Computed properties of Ga2Te2BrI (Cm)

Ga2Te2BrI was modelled from Al2Te2BrI (Cm) by replacing Al by Ga.

Structure relaxed by HSE06+D3 in the program VASP. Relaxed separately: r2SCAN+D3(BJ) (our DFT code) and the machine-learned potential PET-OMat-S+D3(BJ).

Computing times, on virtual CPUs of a shared AMD EPYC server
Method | k-points | One run
HSE06+D3 (VASP) | 3×2×3 | not given
r2SCAN+D3(BJ) (our DFT code) | 6×4×6 | 1.7 min on 1 CPU
r2SCAN (VASP) | 6×4×6 | not given
DD-r2SCANH (our DFT code) | 3×2×3 | 81 s on 1 CPU
PET-OMat-S+D3(BJ) | n/a | under 1 s on 1 CPU
One run is the wall time to compute the 6-atom cell from scratch, at fixed geometry with those k-points, plus any analysis of its bands, orbitals and charges, which differs between methods. One run of DD-r2SCANH (our DFT code) leaves out the run for its permittivity. Semilocal runs correct the energies, forces and stresses of HSE06+D3 (VASP) for a coarse k-mesh, and a single run's time leaves them out.

Spin-orbit coupling is left out of the properties listed below, though the crystal holds I and Te. The formation energy's elemental references include the Br2 molecule and the I2 molecule. HSE06+D3 (VASP): In tests on layered crystals, this functional mostly had a layer's own lattice within 1%, but put the layers 2 to 3% too far apart. The HSE06+D3 k-mesh is coarse, which can put its gap about 0.1 eV off.

The crystal is monoclinic (Cm). Its primitive cell in extended XYZ format, in Å:
6
Lattice="0 4.1316 0 -1.9639 0 7.0529 7.7048 -2.0658 -1.2099" pbc="T T T"
Ga 5.687 2.066 5.848
Ga 5.223 0 0.018
Br -0.592 0 5.245
Te 0.152 2.066 1.674
Te 3.046 2.066 5.402
I 3.712 0 2.016

Property | Method and value
Band gap (eV) | HSE06+D3 gives 1.84, r2SCAN+D3(BJ) gives 1.23
Formation energy (eV/atom) | r2SCAN+D3(BJ) gives −0.662, PET-OMat-S+D3(BJ) gives −0.582
Volume per atom (Å³) | HSE06+D3 gives 35.78, r2SCAN+D3(BJ) gives 34.12, PET-OMat-S+D3(BJ) gives 33.41
Bulk modulus (GPa) | PET-OMat-S+D3(BJ) gives 14
Harmonic-mean electron mass (m_e) | r2SCAN+D3(BJ) gives 0.380

In HSE06+D3 the gap is direct; the valence edge is mainly Te p and I p; the conduction edge is mainly Te p and Ga s. The hybrid DD-r2SCANH in our DFT code disagrees on the band gap, giving 2.34 eV. rVV10 in our DFT code disagrees on the band gap, giving 0.75 eV.

At 0 K, HSE06+D3 finds no imaginary vibration at the zone centre.